Relaxed structures: HfTiO4

One point defect at a time was put into HfTiO4: Ti vacancy; Hf-on-Ti antisite; Hf vacancy. The perfect cell has 24 atoms. Its lattice was held, and the atoms relaxed.

A neutral Ti vacancy in HfTiO4 (Pc), 24-atom cell, spin-polarized, relaxed in PBEsol:
23
Lattice="-4.3134 0 5.2769 4.9325 -4.946 0 4.9325 4.946 0" pbc="T T T"
Ti 4.045 -3.899 0.149
O 2.295 1.966 0.48
O 7.366 2.024 0.503
O 0.73 0.236 0.877
O 5.602 -0.029 1.321
O 4.926 -2.365 1.38
O 5.2 2.868 1.587
O 3.431 -4.526 2.229
O 3.179 0.133 2.338
Hf 1.555 -3.477 2.409
Hf 1.52 1.425 2.393
Ti 4.529 -1.083 2.767
Ti -0.663 -1.037 2.947
O 2.802 2.797 3.111
O 2.829 -1.993 3.207
O 1.007 -0.147 3.602
O 5.841 -0.002 3.76
O 0.44 2.47 3.88
O 0.406 -2.61 4.108
O -1.236 -0.6 4.786
O 3.662 -0.4 4.995
Hf 1.807 3.472 5.047
Hf 1.801 -1.336 5.119

A neutral Hf-on-Ti antisite in HfTiO4 (Pc), 24-atom cell, relaxed in PBEsol:
24
Lattice="-4.3134 0 5.2769 4.9325 -4.946 0 4.9325 4.946 0" pbc="T T T"
Hf 4 1.075 0.224
Ti 3.948 -3.854 0.253
O 2.532 -2.725 0.716
O 2.503 2.288 0.768
O 5.669 0.207 0.938
O 0.649 0.261 0.863
O 5.036 -2.247 1.545
O 5.09 2.686 1.562
O 3.331 -4.711 2.051
O 3.26 0.194 2.058
Hf 1.524 1.417 2.436
Hf 1.598 -3.532 2.469
Ti -0.714 -1.106 2.909
Ti 4.288 -1.068 2.899
O 2.876 -2.236 3.38
O 2.859 2.66 3.35
O 5.899 -0.241 3.503
O 0.88 -0.188 3.596
O 0.472 2.339 4.118
O 0.472 -2.705 4.197
O -1.396 -0.313 4.627
O 3.627 -0.229 4.687
Hf 1.883 -1.414 5.09
Hf 1.874 3.551 5.084

A neutral Hf vacancy in HfTiO4 (Pc), 24-atom cell, spin-polarized, relaxed in PBEsol:
23
Lattice="-4.3134 0 5.2769 4.9325 -4.946 0 4.9325 4.946 0" pbc="T T T"
Ti 3.863 -3.863 0.265
Ti 3.803 1.217 0.354
O 5.657 0.395 0.663
O 2.489 -2.688 0.768
O 0.561 0.233 0.771
O 2.506 2.327 0.843
O 4.888 -2.089 1.387
O 5.075 2.832 1.594
O 3.261 -4.671 2.005
O 4.11 0.394 2.118
Hf 6.371 1.341 2.421
Ti -0.793 -1.048 2.884
Ti 4.405 -1.384 2.967
O 2.74 -2.225 3.307
O 6.12 -0.471 3.371
O 2.964 2.633 3.503
O 0.79 -0.395 3.577
O 0.511 -2.91 4.212
O 0.27 2.359 4.325
O 3.623 -0.248 4.64
O -1.374 -0.141 4.73
Hf 1.857 -1.443 5.086
Hf 1.841 3.494 5.081
